Relaxed structures: IrNiCuAl

Films of IrNiCuAl with (110) faces were cut to different thicknesses. Each has the bulk's composition, and bare surfaces. The in-plane lattice was held at the bulk's, and all atoms relaxed.

IrNiCuAl (F-43m), relaxed in PBEsol:
{"group": "F-43m", "cell": {"a": 5.812}, "sites": [["Al", "4d", 0.25, 0.25, 0.75], ["Cu", "4c", 0.25, 0.25, 0.25], ["Ir", "4b", 0, 0, 0.5], ["Ni", "4a", 0, 0, 0]]}

The (110) surface of IrNiCuAl (F-43m), 4.1 Å film, relaxed in r2SCAN:
8
Lattice="5.8243 0 0 0 4.1184 0 0 0 15.0548" pbc="T T F"
Cu 4.349 0 6.34
Al 1.443 0 6.4
Ir 0.002 2.059 6.652
Ni 2.942 2.059 6.671
Ni 0.03 0 8.384
Ir 2.914 0 8.403
Cu 1.437 2.059 8.715
Al 4.356 2.059 8.655

The (110) surface of IrNiCuAl (F-43m), 4.1 Å film, relaxed in PBEsol:
8
Lattice="5.8118 0 0 0 4.1096 0 0 0 15.0548" pbc="T T F"
Cu 4.343 0 6.342
Al 1.438 0 6.372
Ni 2.949 2.055 6.687
Ir 5.799 2.055 6.668
Ni 0.043 0 8.367
Ir 2.894 0 8.387
Cu 1.437 2.055 8.713
Al 4.344 2.055 8.683

The (110) surface of IrNiCuAl (F-43m), 6.2 Å film, relaxed in r2SCAN:
12
Lattice="5.8243 0 0 0 4.1184 0 0 0 17.1097" pbc="T T F"
Cu 4.328 0 6.378
Al 1.445 0 6.504
Ir 5.802 2.059 6.541
Ni 2.942 2.059 6.654
Ni 0 0 8.555
Ir 2.965 0 8.555
Cu 1.431 2.059 8.555
Al 4.428 2.059 8.555
Ni 2.942 2.059 10.456
Al 1.445 0 10.605
Ir 5.802 2.059 10.569
Cu 4.328 0 10.732

The (110) surface of IrNiCuAl (F-43m), 6.2 Å film, relaxed in PBEsol:
12
Lattice="5.8118 0 0 0 4.1096 0 0 0 17.1097" pbc="T T F"
Cu 4.321 0 6.387
Al 1.444 0 6.497
Ir 5.786 2.055 6.543
Ni 2.937 2.055 6.664
Ni 0.005 0 8.555
Ir 2.952 0 8.555
Cu 1.424 2.055 8.555
Al 4.42 2.055 8.555
Ni 2.937 2.055 10.446
Al 1.444 0 10.613
Ir 5.786 2.055 10.567
Cu 4.321 0 10.723

The (110) surface of IrNiCuAl (F-43m), 8.2 Å film, relaxed in r2SCAN:
16
Lattice="5.8243 0 0 0 4.1184 0 0 0 19.1645" pbc="T T F"
Cu 4.346 0 6.303
Al 1.397 0 6.438
Ir 5.769 2.059 6.609
Ni 2.97 2.059 6.68
Ir 2.958 0 8.424
Ni 5.818 0 8.507
Cu 1.447 2.059 8.606
Al 4.417 2.059 8.685
Al 1.505 0 10.479
Cu 4.359 0 10.558
Ir 0.046 2.059 10.74
Ni 2.906 2.059 10.657
Ni 0.058 0 12.485
Ir 2.856 0 12.556
Al 4.309 2.059 12.726
Cu 1.434 2.059 12.862

The (110) surface of IrNiCuAl (F-43m), 8.2 Å film, relaxed in PBEsol:
16
Lattice="5.8118 0 0 0 4.1096 0 0 0 19.1645" pbc="T T F"
Cu 4.342 0 6.298
Al 1.393 0 6.421
Ir 5.749 2.055 6.624
Ni 2.972 2.055 6.699
Ir 2.951 0 8.408
Ni 5.803 0 8.493
Cu 1.442 2.055 8.617
Al 4.407 2.055 8.708
Al 1.501 0 10.456
Cu 4.348 0 10.547
Ni 2.898 2.055 10.671
Ir 0.045 2.055 10.756
Ni 0.066 0 12.465
Ir 2.843 0 12.541
Al 4.299 2.055 12.743
Cu 1.436 2.055 12.867
